Relaxed structures: ZnS

Shear strain was applied to ZnS between [110] and [001]. The strain is the decrease of the right angle between them, in hundredths of a radian. Only the atoms relaxed in the strained cells.

ZnS (F-43m), relaxed in BLYP+D3(BJ) (our DFT code):
{"group": "F-43m", "cell": {"a": 5.384}, "sites": [["S", "4d", 0.25, 0.25, 0.75], ["Zn", "4a", 0, 0, 0]]}

ZnS (F-43m), +2.25% shear strain between [110] and [001], relaxed in r2SCAN (our DFT code):
{"group": "Cm", "cell": {"a": 6.53, "b": 3.811, "c": 3.811, "beta": 124.4}, "sites": [["S", "2a", 0.25, 0, 0.7472], ["Zn", "2a", 0.5, 0.5, 0.0028]]}

ZnS (F-43m), +2.25% shear strain between [110] and [001], relaxed in PBEsol (VASP):
{"group": "Cm", "cell": {"a": 6.494, "b": 3.789, "c": 3.789, "beta": 124.4}, "sites": [["S", "2a", 0.25, 0, 0.7471], ["Zn", "2a", 0.5, 0.5, 0.0029]]}

ZnS (F-43m), +2.25% shear strain between [110] and [001], relaxed in BLYP+D3(BJ) (our DFT code):
{"group": "Cm", "cell": {"a": 6.525, "b": 3.807, "c": 3.808, "beta": 124.4}, "sites": [["S", "2a", 0.25, 0, 0.7469], ["Zn", "2a", 0.5, 0.5, 0.0031]]}

ZnS (F-43m), +2.25% shear strain between [110] and [001], relaxed in r2SCAN+D3(BJ)-ATM (our DFT code):
{"group": "Cm", "cell": {"a": 6.506, "b": 3.797, "c": 3.797, "beta": 124.4}, "sites": [["S", "2a", 0.25, 0, 0.7471], ["Zn", "2a", 0.5, 0.5, 0.0029]]}

ZnS (F-43m), +2.25% shear strain between [110] and [001], relaxed in HISS (our DFT code):
{"group": "Cm", "cell": {"a": 6.531, "b": 3.811, "c": 3.811, "beta": 124.4}, "sites": [["S", "2a", 0.2501, 0, 0.7473], ["Zn", "2a", 0.4999, 0.5, 0.0027]]}

ZnS (F-43m), +2.25% shear strain between [110] and [001], relaxed in HSE06 (our DFT code):
{"group": "Cm", "cell": {"a": 6.574, "b": 3.836, "c": 3.836, "beta": 124.4}, "sites": [["S", "2a", 0.2501, 0, 0.7473], ["Zn", "2a", 0.4999, 0.5, 0.0027]]}

ZnS (F-43m), +2.25% shear strain between [110] and [001], relaxed in LDA (CP2K):
{"group": "Cm", "cell": {"a": 6.433, "b": 3.754, "c": 3.754, "beta": 124.4}, "sites": [["S", "2a", 0.25, 0, 0.747], ["Zn", "2a", 0.5, 0.5, 0.003]]}

ZnS (F-43m), +4.5% shear strain between [110] and [001], relaxed in BLYP+D3(BJ) (our DFT code):
{"group": "Cm", "cell": {"a": 6.455, "b": 3.807, "c": 3.808, "beta": 123.54}, "sites": [["S", "2a", 0.2502, 0, 0.7439], ["Zn", "2a", 0.4998, 0.5, 0.0061]]}

ZnS (F-43m), +4.5% shear strain between [110] and [001], relaxed in r2SCAN+D3(BJ)-ATM (our DFT code):
{"group": "Cm", "cell": {"a": 6.437, "b": 3.797, "c": 3.798, "beta": 123.54}, "sites": [["S", "2a", 0.2502, 0, 0.7443], ["Zn", "2a", 0.4998, 0.5, 0.0057]]}

ZnS (F-43m), +4.5% shear strain between [110] and [001], relaxed in HISS (our DFT code):
{"group": "Cm", "cell": {"a": 6.461, "b": 3.811, "c": 3.812, "beta": 123.54}, "sites": [["S", "2a", 0.2502, 0, 0.7446], ["Zn", "2a", 0.4998, 0.5, 0.0054]]}

ZnS (F-43m), +4.5% shear strain between [110] and [001], relaxed in HSE06 (our DFT code):
{"group": "Cm", "cell": {"a": 6.504, "b": 3.836, "c": 3.837, "beta": 123.54}, "sites": [["S", "2a", 0.2502, 0, 0.7447], ["Zn", "2a", 0.4998, 0.5, 0.0053]]}

ZnS (F-43m), +4.5% shear strain between [110] and [001], relaxed in LDA (CP2K):
{"group": "Cm", "cell": {"a": 6.364, "b": 3.754, "c": 3.755, "beta": 123.54}, "sites": [["S", "2a", 0.2502, 0, 0.7441], ["Zn", "2a", 0.4998, 0.5, 0.0059]]}

ZnS (F-43m), +6.75% shear strain between [110] and [001], relaxed in r2SCAN (our DFT code):
{"group": "Cm", "cell": {"a": 6.391, "b": 3.811, "c": 3.813, "beta": 122.67}, "sites": [["S", "2a", 0.2504, 0, 0.7419], ["Zn", "2a", 0.4996, 0.5, 0.0081]]}

ZnS (F-43m), +6.75% shear strain between [110] and [001], relaxed in PBEsol (VASP):
{"group": "Cm", "cell": {"a": 6.355, "b": 3.789, "c": 3.791, "beta": 122.67}, "sites": [["S", "2a", 0.2504, 0, 0.7415], ["Zn", "2a", 0.4996, 0.5, 0.0085]]}

ZnS (F-43m), +6.75% shear strain between [110] and [001], relaxed in BLYP+D3(BJ) (our DFT code):
{"group": "Cm", "cell": {"a": 6.385, "b": 3.807, "c": 3.809, "beta": 122.67}, "sites": [["S", "2a", 0.2504, 0, 0.7411], ["Zn", "2a", 0.4996, 0.5, 0.0089]]}

ZnS (F-43m), +6.75% shear strain between [110] and [001], relaxed in r2SCAN+D3(BJ)-ATM (our DFT code):
{"group": "Cm", "cell": {"a": 6.367, "b": 3.797, "c": 3.799, "beta": 122.67}, "sites": [["S", "2a", 0.2504, 0, 0.7416], ["Zn", "2a", 0.4996, 0.5, 0.0084]]}

ZnS (F-43m), +6.75% shear strain between [110] and [001], relaxed in HISS (our DFT code):
{"group": "Cm", "cell": {"a": 6.392, "b": 3.811, "c": 3.813, "beta": 122.67}, "sites": [["S", "2a", 0.2504, 0, 0.7421], ["Zn", "2a", 0.4996, 0.5, 0.0079]]}

ZnS (F-43m), +6.75% shear strain between [110] and [001], relaxed in HSE06 (our DFT code):
{"group": "Cm", "cell": {"a": 6.433, "b": 3.836, "c": 3.838, "beta": 122.67}, "sites": [["S", "2a", 0.2505, 0, 0.7422], ["Zn", "2a", 0.4995, 0.5, 0.0078]]}

ZnS (F-43m), +6.75% shear strain between [110] and [001], relaxed in LDA (CP2K):
{"group": "Cm", "cell": {"a": 6.296, "b": 3.754, "c": 3.756, "beta": 122.67}, "sites": [["S", "2a", 0.2504, 0, 0.7415], ["Zn", "2a", 0.4996, 0.5, 0.0085]]}
